Relaxed structures: ZrSnPt3Se10

Hydrostatic pressure was applied to ZrSnPt3Se10. The atoms and the lattice relaxed at each pressure.

ZrSnPt3Se10 (P3m1), relaxed in vdW-DF3-opt1 (Quantum ESPRESSO):
{"group": "P3m1", "cell": {"a": 3.773, "c": 27.043}, "sites": [["Pt", "1a", 0, 0, 0.1817], ["Pt", "1a", 0, 0, 0.8179], ["Pt", "1a", 0, 0, 0.9999], ["Se", "1b", "1/3", "2/3", 0.0472], ["Se", "1b", "1/3", "2/3", 0.2293], ["Se", "1b", "1/3", "2/3", 0.4461], ["Se", "1b", "1/3", "2/3", 0.673], ["Se", "1b", "1/3", "2/3", 0.8649], ["Se", "1c", "2/3", "1/3", 0.1347], ["Se", "1c", "2/3", "1/3", 0.3289], ["Se", "1c", "2/3", "1/3", 0.5531], ["Se", "1c", "2/3", "1/3", 0.7702], ["Se", "1c", "2/3", "1/3", 0.9526], ["Sn", "1a", 0, 0, 0.6126], ["Zr", "1a", 0, 0, 0.3879]]}

ZrSnPt3Se10 (P3m1), relaxed in LDA (VASP):
{"group": "P3m1", "cell": {"a": 3.745, "c": 26.239}, "sites": [["Pt", "1a", 0, 0, 0.1814], ["Pt", "1a", 0, 0, 0.818], ["Pt", "1a", 0, 0, 0.9999], ["Se", "1b", "1/3", "2/3", 0.048], ["Se", "1b", "1/3", "2/3", 0.2297], ["Se", "1b", "1/3", "2/3", 0.4471], ["Se", "1b", "1/3", "2/3", 0.675], ["Se", "1b", "1/3", "2/3", 0.8658], ["Se", "1c", "2/3", "1/3", 0.1337], ["Se", "1c", "2/3", "1/3", 0.327], ["Se", "1c", "2/3", "1/3", 0.5525], ["Se", "1c", "2/3", "1/3", 0.7695], ["Se", "1c", "2/3", "1/3", 0.9517], ["Sn", "1a", 0, 0, 0.6132], ["Zr", "1a", 0, 0, 0.3875]]}

ZrSnPt3Se10 (P3m1), relaxed in r2SCAN+rVV10+SOC (our DFT code):
{"group": "P3m1", "cell": {"a": 3.755, "c": 28.188}, "sites": [["Pt", "1a", 0, 0, 0.0004], ["Pt", "1a", 0, 0, 0.1834], ["Pt", "1a", 0, 0, 0.8173], ["Se", "1b", "1/3", "2/3", 0.046], ["Se", "1b", "1/3", "2/3", 0.2292], ["Se", "1b", "1/3", "2/3", 0.4449], ["Se", "1b", "1/3", "2/3", 0.6672], ["Se", "1b", "1/3", "2/3", 0.8626], ["Se", "1c", "2/3", "1/3", 0.1381], ["Se", "1c", "2/3", "1/3", 0.3322], ["Se", "1c", "2/3", "1/3", 0.5536], ["Se", "1c", "2/3", "1/3", 0.7714], ["Se", "1c", "2/3", "1/3", 0.9548], ["Sn", "1a", 0, 0, 0.6102], ["Zr", "1a", 0, 0, 0.3887]]}

ZrSnPt3Se10 (P3m1), relaxed in optB88-vdW (CP2K):
{"group": "P3m1", "cell": {"a": 3.82, "c": 28.383}, "sites": [["Pt", "1a", 0, 0, 0.1849], ["Pt", "1a", 0, 0, 0.8152], ["Pt", "1a", 0, 0, 0.9999], ["Se", "1b", "1/3", "2/3", 0.0461], ["Se", "1b", "1/3", "2/3", 0.2312], ["Se", "1b", "1/3", "2/3", 0.4456], ["Se", "1b", "1/3", "2/3", 0.6686], ["Se", "1b", "1/3", "2/3", 0.8611], ["Se", "1c", "2/3", "1/3", 0.1389], ["Se", "1c", "2/3", "1/3", 0.3332], ["Se", "1c", "2/3", "1/3", 0.5528], ["Se", "1c", "2/3", "1/3", 0.7687], ["Se", "1c", "2/3", "1/3", 0.9537], ["Sn", "1a", 0, 0, 0.6104], ["Zr", "1a", 0, 0, 0.3896]]}

ZrSnPt3Se10 (P3m1), at 1.5 GPa, relaxed in r2SCAN+D3(BJ) (our DFT code):
{"group": "P3m1", "cell": {"a": 3.743, "c": 27.096}, "sites": [["Pt", "1a", 0, 0, 0.0002], ["Pt", "1a", 0, 0, 0.1828], ["Pt", "1a", 0, 0, 0.8173], ["Se", "1b", "1/3", "2/3", 0.0474], ["Se", "1b", "1/3", "2/3", 0.2303], ["Se", "1b", "1/3", "2/3", 0.4468], ["Se", "1b", "1/3", "2/3", 0.6701], ["Se", "1b", "1/3", "2/3", 0.8642], ["Se", "1c", "2/3", "1/3", 0.136], ["Se", "1c", "2/3", "1/3", 0.33], ["Se", "1c", "2/3", "1/3", 0.5525], ["Se", "1c", "2/3", "1/3", 0.7698], ["Se", "1c", "2/3", "1/3", 0.953], ["Sn", "1a", 0, 0, 0.611], ["Zr", "1a", 0, 0, 0.3886]]}

ZrSnPt3Se10 (P3m1), at 1.5 GPa, relaxed in rVV10 (our DFT code):
{"group": "P3m1", "cell": {"a": 3.823, "c": 27.095}, "sites": [["Pt", "1a", 0, 0, 0.1845], ["Pt", "1a", 0, 0, 0.8147], ["Pt", "1a", 0, 0, 0.9998], ["Se", "1b", "1/3", "2/3", 0.048], ["Se", "1b", "1/3", "2/3", 0.2329], ["Se", "1b", "1/3", "2/3", 0.4482], ["Se", "1b", "1/3", "2/3", 0.6722], ["Se", "1b", "1/3", "2/3", 0.8627], ["Se", "1c", "2/3", "1/3", 0.1365], ["Se", "1c", "2/3", "1/3", 0.3305], ["Se", "1c", "2/3", "1/3", 0.5513], ["Se", "1c", "2/3", "1/3", 0.7662], ["Se", "1c", "2/3", "1/3", 0.9515], ["Sn", "1a", 0, 0, 0.6112], ["Zr", "1a", 0, 0, 0.3897]]}

ZrSnPt3Se10 (P3m1), at 1.5 GPa, relaxed in LDA (VASP):
{"group": "P3m1", "cell": {"a": 3.732, "c": 25.708}, "sites": [["Pt", "1a", 0, 0, 0.1822], ["Pt", "1a", 0, 0, 0.8169], ["Pt", "1a", 0, 0, 0.9997], ["Se", "1b", "1/3", "2/3", 0.0488], ["Se", "1b", "1/3", "2/3", 0.2316], ["Se", "1b", "1/3", "2/3", 0.449], ["Se", "1b", "1/3", "2/3", 0.676], ["Se", "1b", "1/3", "2/3", 0.8657], ["Se", "1c", "2/3", "1/3", 0.1335], ["Se", "1c", "2/3", "1/3", 0.3263], ["Se", "1c", "2/3", "1/3", 0.5512], ["Se", "1c", "2/3", "1/3", 0.7673], ["Se", "1c", "2/3", "1/3", 0.9505], ["Sn", "1a", 0, 0, 0.6129], ["Zr", "1a", 0, 0, 0.3882]]}

ZrSnPt3Se10 (P3m1), at 1.5 GPa, relaxed in HSE06+D3(BJ) (our DFT code):
{"group": "P3m1", "cell": {"a": 3.708, "c": 25.894}, "sites": [["Pt", "1a", 0, 0, 0.1812], ["Pt", "1a", 0, 0, 0.8186], ["Pt", "1a", 0, 0, 0], ["Se", "1b", "1/3", "2/3", 0.0486], ["Se", "1b", "1/3", "2/3", 0.2302], ["Se", "1b", "1/3", "2/3", 0.4486], ["Se", "1b", "1/3", "2/3", 0.6738], ["Se", "1b", "1/3", "2/3", 0.867], ["Se", "1c", "2/3", "1/3", 0.1328], ["Se", "1c", "2/3", "1/3", 0.3264], ["Se", "1c", "2/3", "1/3", 0.5517], ["Se", "1c", "2/3", "1/3", 0.7695], ["Se", "1c", "2/3", "1/3", 0.9514], ["Sn", "1a", 0, 0, 0.6124], ["Zr", "1a", 0, 0, 0.3877]]}

ZrSnPt3Se10 (P3m1), at 3 GPa, relaxed in r2SCAN+D3(BJ) (our DFT code):
{"group": "P3m1", "cell": {"a": 3.732, "c": 26.501}, "sites": [["Pt", "1a", 0, 0, 0], ["Pt", "1a", 0, 0, 0.1828], ["Pt", "1a", 0, 0, 0.817], ["Se", "1b", "1/3", "2/3", 0.0482], ["Se", "1b", "1/3", "2/3", 0.2313], ["Se", "1b", "1/3", "2/3", 0.4483], ["Se", "1b", "1/3", "2/3", 0.6717], ["Se", "1b", "1/3", "2/3", 0.8648], ["Se", "1c", "2/3", "1/3", 0.135], ["Se", "1c", "2/3", "1/3", 0.3289], ["Se", "1c", "2/3", "1/3", 0.5517], ["Se", "1c", "2/3", "1/3", 0.7684], ["Se", "1c", "2/3", "1/3", 0.9519], ["Sn", "1a", 0, 0, 0.6113], ["Zr", "1a", 0, 0, 0.3889]]}

ZrSnPt3Se10 (P3m1), at 3 GPa, relaxed in rVV10 (our DFT code):
{"group": "P3m1", "cell": {"a": 3.808, "c": 26.62}, "sites": [["Pt", "1a", 0, 0, 0.1848], ["Pt", "1a", 0, 0, 0.8144], ["Pt", "1a", 0, 0, 0.9997], ["Se", "1b", "1/3", "2/3", 0.0488], ["Se", "1b", "1/3", "2/3", 0.234], ["Se", "1b", "1/3", "2/3", 0.4495], ["Se", "1b", "1/3", "2/3", 0.673], ["Se", "1b", "1/3", "2/3", 0.8633], ["Se", "1c", "2/3", "1/3", 0.136], ["Se", "1c", "2/3", "1/3", 0.3296], ["Se", "1c", "2/3", "1/3", 0.5503], ["Se", "1c", "2/3", "1/3", 0.765], ["Se", "1c", "2/3", "1/3", 0.9506], ["Sn", "1a", 0, 0, 0.6111], ["Zr", "1a", 0, 0, 0.3899]]}

ZrSnPt3Se10 (P3m1), at 3 GPa, relaxed in LDA (VASP):
{"group": "P3m1", "cell": {"a": 3.719, "c": 25.334}, "sites": [["Pt", "1a", 0, 0, 0.1827], ["Pt", "1a", 0, 0, 0.8162], ["Pt", "1a", 0, 0, 0.9996], ["Se", "1b", "1/3", "2/3", 0.0495], ["Se", "1b", "1/3", "2/3", 0.2328], ["Se", "1b", "1/3", "2/3", 0.4503], ["Se", "1b", "1/3", "2/3", 0.6767], ["Se", "1b", "1/3", "2/3", 0.8658], ["Se", "1c", "2/3", "1/3", 0.1333], ["Se", "1c", "2/3", "1/3", 0.3258], ["Se", "1c", "2/3", "1/3", 0.5502], ["Se", "1c", "2/3", "1/3", 0.7659], ["Se", "1c", "2/3", "1/3", 0.9497], ["Sn", "1a", 0, 0, 0.6127], ["Zr", "1a", 0, 0, 0.3887]]}

ZrSnPt3Se10 (P3m1), at 3 GPa, relaxed in HSE06+D3(BJ) (our DFT code):
{"group": "P3m1", "cell": {"a": 3.696, "c": 25.504}, "sites": [["Pt", "1a", 0, 0, 0.1816], ["Pt", "1a", 0, 0, 0.8179], ["Pt", "1a", 0, 0, 0.9998], ["Se", "1b", "1/3", "2/3", 0.0492], ["Se", "1b", "1/3", "2/3", 0.2313], ["Se", "1b", "1/3", "2/3", 0.4498], ["Se", "1b", "1/3", "2/3", 0.6747], ["Se", "1b", "1/3", "2/3", 0.867], ["Se", "1c", "2/3", "1/3", 0.1325], ["Se", "1c", "2/3", "1/3", 0.3258], ["Se", "1c", "2/3", "1/3", 0.551], ["Se", "1c", "2/3", "1/3", 0.7681], ["Se", "1c", "2/3", "1/3", 0.9505], ["Sn", "1a", 0, 0, 0.6125], ["Zr", "1a", 0, 0, 0.3881]]}

ZrSnPt3Se10 (P3m1), at 6 GPa, relaxed in r2SCAN+D3(BJ) (our DFT code):
{"group": "P3m1", "cell": {"a": 3.709, "c": 25.698}, "sites": [["Pt", "1a", 0, 0, 0.183], ["Pt", "1a", 0, 0, 0.8163], ["Pt", "1a", 0, 0, 0.9998], ["Se", "1b", "1/3", "2/3", 0.0493], ["Se", "1b", "1/3", "2/3", 0.2329], ["Se", "1b", "1/3", "2/3", 0.4503], ["Se", "1b", "1/3", "2/3", 0.6737], ["Se", "1b", "1/3", "2/3", 0.8656], ["Se", "1c", "2/3", "1/3", 0.1338], ["Se", "1c", "2/3", "1/3", 0.3273], ["Se", "1c", "2/3", "1/3", 0.5506], ["Se", "1c", "2/3", "1/3", 0.7663], ["Se", "1c", "2/3", "1/3", 0.9502], ["Sn", "1a", 0, 0, 0.6117], ["Zr", "1a", 0, 0, 0.3892]]}

ZrSnPt3Se10 (P3m1), at 6 GPa, relaxed in rVV10 (our DFT code):
{"group": "P3m1", "cell": {"a": 3.779, "c": 25.926}, "sites": [["Pt", "1a", 0, 0, 0.1852], ["Pt", "1a", 0, 0, 0.8139], ["Pt", "1a", 0, 0, 0.9996], ["Se", "1b", "1/3", "2/3", 0.05], ["Se", "1b", "1/3", "2/3", 0.2356], ["Se", "1b", "1/3", "2/3", 0.4512], ["Se", "1b", "1/3", "2/3", 0.6743], ["Se", "1b", "1/3", "2/3", 0.8641], ["Se", "1c", "2/3", "1/3", 0.1351], ["Se", "1c", "2/3", "1/3", 0.3283], ["Se", "1c", "2/3", "1/3", 0.549], ["Se", "1c", "2/3", "1/3", 0.7632], ["Se", "1c", "2/3", "1/3", 0.9493], ["Sn", "1a", 0, 0, 0.611], ["Zr", "1a", 0, 0, 0.3902]]}

ZrSnPt3Se10 (P3m1), at 6 GPa, relaxed in vdW-DF3-opt1 (Quantum ESPRESSO):
{"group": "P3m1", "cell": {"a": 3.72, "c": 25.271}, "sites": [["Pt", "1a", 0, 0, 0.1836], ["Pt", "1a", 0, 0, 0.8152], ["Pt", "1a", 0, 0, 0.9995], ["Se", "1b", "1/3", "2/3", 0.0502], ["Se", "1b", "1/3", "2/3", 0.2344], ["Se", "1b", "1/3", "2/3", 0.4515], ["Se", "1b", "1/3", "2/3", 0.6765], ["Se", "1b", "1/3", "2/3", 0.8657], ["Se", "1c", "2/3", "1/3", 0.1333], ["Se", "1c", "2/3", "1/3", 0.3261], ["Se", "1c", "2/3", "1/3", 0.5493], ["Se", "1c", "2/3", "1/3", 0.7642], ["Se", "1c", "2/3", "1/3", 0.9488], ["Sn", "1a", 0, 0, 0.6122], ["Zr", "1a", 0, 0, 0.3894]]}

ZrSnPt3Se10 (P3m1), at 6 GPa, relaxed in LDA (VASP):
{"group": "P3m1", "cell": {"a": 3.693, "c": 24.81}, "sites": [["Pt", "1a", 0, 0, 0.1834], ["Pt", "1a", 0, 0, 0.8154], ["Pt", "1a", 0, 0, 0.9995], ["Se", "1b", "1/3", "2/3", 0.0506], ["Se", "1b", "1/3", "2/3", 0.2346], ["Se", "1b", "1/3", "2/3", 0.4522], ["Se", "1b", "1/3", "2/3", 0.6776], ["Se", "1b", "1/3", "2/3", 0.8662], ["Se", "1c", "2/3", "1/3", 0.1328], ["Se", "1c", "2/3", "1/3", 0.325], ["Se", "1c", "2/3", "1/3", 0.5489], ["Se", "1c", "2/3", "1/3", 0.7639], ["Se", "1c", "2/3", "1/3", 0.9484], ["Sn", "1a", 0, 0, 0.6124], ["Zr", "1a", 0, 0, 0.3893]]}

ZrSnPt3Se10 (P3m1), at 6 GPa, relaxed in r2SCAN+rVV10+SOC (our DFT code):
{"group": "P3m1", "cell": {"a": 3.71, "c": 25.794}, "sites": [["Pt", "1a", 0, 0, 0.1833], ["Pt", "1a", 0, 0, 0.8161], ["Pt", "1a", 0, 0, 0.9998], ["Se", "1b", "1/3", "2/3", 0.0493], ["Se", "1b", "1/3", "2/3", 0.233], ["Se", "1b", "1/3", "2/3", 0.4503], ["Se", "1b", "1/3", "2/3", 0.6734], ["Se", "1b", "1/3", "2/3", 0.8654], ["Se", "1c", "2/3", "1/3", 0.1341], ["Se", "1c", "2/3", "1/3", 0.3276], ["Se", "1c", "2/3", "1/3", 0.5504], ["Se", "1c", "2/3", "1/3", 0.7663], ["Se", "1c", "2/3", "1/3", 0.9503], ["Sn", "1a", 0, 0, 0.6115], ["Zr", "1a", 0, 0, 0.3893]]}

ZrSnPt3Se10 (P3m1), at 6 GPa, relaxed in HSE06+D3(BJ) (our DFT code):
{"group": "P3m1", "cell": {"a": 3.674, "c": 24.927}, "sites": [["Pt", "1a", 0, 0, 0.1821], ["Pt", "1a", 0, 0, 0.8169], ["Pt", "1a", 0, 0, 0.9996], ["Se", "1b", "1/3", "2/3", 0.05], ["Se", "1b", "1/3", "2/3", 0.2329], ["Se", "1b", "1/3", "2/3", 0.4516], ["Se", "1b", "1/3", "2/3", 0.6761], ["Se", "1b", "1/3", "2/3", 0.8671], ["Se", "1c", "2/3", "1/3", 0.132], ["Se", "1c", "2/3", "1/3", 0.325], ["Se", "1c", "2/3", "1/3", 0.5501], ["Se", "1c", "2/3", "1/3", 0.766], ["Se", "1c", "2/3", "1/3", 0.9492], ["Sn", "1a", 0, 0, 0.6126], ["Zr", "1a", 0, 0, 0.3887]]}

ZrSnPt3Se10 (P3m1), at 6 GPa, relaxed in optB88-vdW (CP2K):
{"group": "P3m1", "cell": {"a": 3.765, "c": 26.03}, "sites": [["Pt", "1a", 0, 0, 0.1849], ["Pt", "1a", 0, 0, 0.8142], ["Pt", "1a", 0, 0, 0.9996], ["Se", "1b", "1/3", "2/3", 0.0497], ["Se", "1b", "1/3", "2/3", 0.2352], ["Se", "1b", "1/3", "2/3", 0.4508], ["Se", "1b", "1/3", "2/3", 0.6741], ["Se", "1b", "1/3", "2/3", 0.8641], ["Se", "1c", "2/3", "1/3", 0.1351], ["Se", "1c", "2/3", "1/3", 0.3286], ["Se", "1c", "2/3", "1/3", 0.5493], ["Se", "1c", "2/3", "1/3", 0.7637], ["Se", "1c", "2/3", "1/3", 0.9494], ["Sn", "1a", 0, 0, 0.6111], ["Zr", "1a", 0, 0, 0.3901]]}
